Relaxed structures: PtSn

In PtSn, every Pt atom was replaced by Ir or Au. Each began in the structure of PtSn, and the atoms and the lattice relaxed within its symmetry.

PtSn (P63/mmc), relaxed in RPBE (GPAW):
{"group": "P6_3/mmc", "cell": {"a": 4.208, "c": 5.545}, "sites": [["Pt", "2a", 0, 0, 0], ["Sn", "2c", "1/3", "2/3", 0.25]]}

PtSn (P63/mmc), relaxed in PW91 (SIESTA):
{"group": "P6_3/mmc", "cell": {"a": 4.201, "c": 5.513}, "sites": [["Pt", "2a", 0, 0, 0], ["Sn", "2c", "1/3", "2/3", 0.25]]}

IrSn (P63/mmc), relaxed in PBEsol (VASP):
{"group": "P6_3/mmc", "cell": {"a": 3.982, "c": 5.595}, "sites": [["Ir", "2a", 0, 0, 0], ["Sn", "2c", "1/3", "2/3", 0.25]]}

IrSn (P63/mmc), relaxed in RPBE (GPAW):
{"group": "P6_3/mmc", "cell": {"a": 4.051, "c": 5.679}, "sites": [["Ir", "2a", 0, 0, 0], ["Sn", "2c", "1/3", "2/3", 0.25]]}

IrSn (P63/mmc), relaxed in PW91 (SIESTA):
{"group": "P6_3/mmc", "cell": {"a": 4.047, "c": 5.658}, "sites": [["Ir", "2a", 0, 0, 0], ["Sn", "2c", "1/3", "2/3", 0.25]]}

AuSn (P63/mmc), relaxed in RPBE (GPAW):
{"group": "P6_3/mmc", "cell": {"a": 4.446, "c": 5.748}, "sites": [["Au", "2a", 0, 0, 0], ["Sn", "2c", "1/3", "2/3", 0.25]]}

AuSn (P63/mmc), held on the lattice of PtSn, relaxed in PBEsol (VASP):
{"group": "P6_3/mmc", "cell": {"a": 4.125, "c": 5.441}, "sites": [["Au", "2a", 0, 0, 0], ["Sn", "2c", "1/3", "2/3", 0.25]]}

AuSn (P63/mmc), held on the lattice of PtSn, relaxed in RPBE (GPAW):
{"group": "P6_3/mmc", "cell": {"a": 4.207, "c": 5.545}, "sites": [["Au", "2a", 0, 0, 0], ["Sn", "2c", "1/3", "2/3", 0.25]]}

AuSn (P63/mmc), held on the lattice of PtSn, relaxed in PW91 (SIESTA):
{"group": "P6_3/mmc", "cell": {"a": 4.201, "c": 5.512}, "sites": [["Au", "2a", 0, 0, 0], ["Sn", "2c", "1/3", "2/3", 0.25]]}
